Magnetic moments of Sr2CoVO6 (Cm)

The starting structure is that of Sr2MgMoO6 (I4/m), with Mo replaced by V, and Mg replaced by Co.

Method
VASP relaxed the atoms and the lattice in PBE+U, with PBE PAW potentials (O, V_pv, Co, Sr_sv), a 520 eV cutoff, Gaussian smearing of 0.05 eV, U = 3.25 eV on V d, U = 3.32 eV on Co d and 6×6×6 k-points along the computed cell's own vectors. r2SCAN was run once at that geometry, with no U, from the same starting spins. The spins are collinear and spin–orbit coupling is left out, so no moment has an orbital part. An atom's moment is the part within a sphere round it, so the atoms' moments needn't add up to the cell's. In a test, such moments on V to Ni lay typically 0.2 to 0.4 μB from measured ordered moments. In a test, a search of spin orders like the one below ended with antiparallel spins for three in four known antiferromagnets, and with parallel ones for seven in eight ferromagnets.

Computing times, on virtual CPUs of a shared server
Method | k-points | Work | Runs | Total CPU time
PBE+U (VASP) | 6×6×6 | 1 cell of 10 atoms, relaxed | 29 | 13 h
r2SCAN (VASP) | 6×6×6 | 1 cell of 10 atoms, fixed geometry | 1 | 50 min
A total includes any relaxation, mostly from another method's geometry, and further runs for band edges, spin states, other properties or references, whose cells and meshes can differ.

The PBE+U formation energy is against the pure elements, each relaxed by the same method but with no U on V or Co. It includes the fitted corrections of Wang et al. (2021) that the Materials Project uses: −0.687 eV for each O, −1.700 eV for each V and −1.638 eV for each Co. In a test on known compounds, such values lay typically 0.05 eV per atom from measured enthalpies, and over 0.18 in one case of ten. It doesn't show whether the crystal is stable against other compounds.

Results
Property | Method and value
Net spin moment of the 10-atom cell | PBE+U gives 4.00 μB, r2SCAN gives 4.00 μB
Formation energy | PBE+U gives −2.538 eV/atom
Volume | PBE+U gives 12.01 Å³ per atom

In PBE+U the state given has parallel spins, and a gap at the computed k-points. Its spins started with sizes of 3 μB on V and 4 μB on Co. The crystal was first relaxed from a start with parallel spins, and two other patterns of signs were then tried at that geometry. The first state was taken further. The nearest other had antiparallel spins that cancel, and lay 139 meV per atom of Co above it. An order that wasn't tried may lie lower. The same was done from low starting moments on Co, which ended 24 meV per atom higher, with no moment on Co. While the symmetry was kept, the lowest of these states had partly filled d levels and no gap. So it was relaxed again with no symmetry, which lets the d orbitals fill otherwise. That lowered it by 51 meV per atom, and gave the structure and values here. The orders weren't compared again. Any distortions of under 0.02 Å were then averaged out. The crystal started in the space group I4/m and ended in Cm. That change may belong to this one state at 0 K, and need not be seen in a sample.

Structure
The crystal is monoclinic, Cm (No. 8), with a = 7.755 Å, b = 7.893 Å, c = 5.506 Å, β = 134.5°. These and the sites are of the conventional cell, and the computed one has 10 atoms.

Element | Site | Position | Spin moment in PBE+U (μB) | Spin moment in r2SCAN (μB)
O | 4b | 0.0026, 0.2378, 0.9982 | 0.08 | 0.09
O | 2a | 0.7846, 0, 0.5231 | 0.08 | 0.08
O | 2a | 0.2209, 0, 0.4749 | 0.08 | 0.09
O | 2a | 0.7281, 0, 0.9598 | 0.07 | 0.08
O | 2a | 0.2769, 0, 0.0390 | 0.33 | 0.39
V | 2a | 0.9803, 0, 0.9963 | 0.15 | 0.12
Co | 2a | 0.4873, 0, 0.0009 | 3.03 | 2.96
Sr | 4b | 0.4888, 0.2503, 0.4985 | 0.00 | 0.00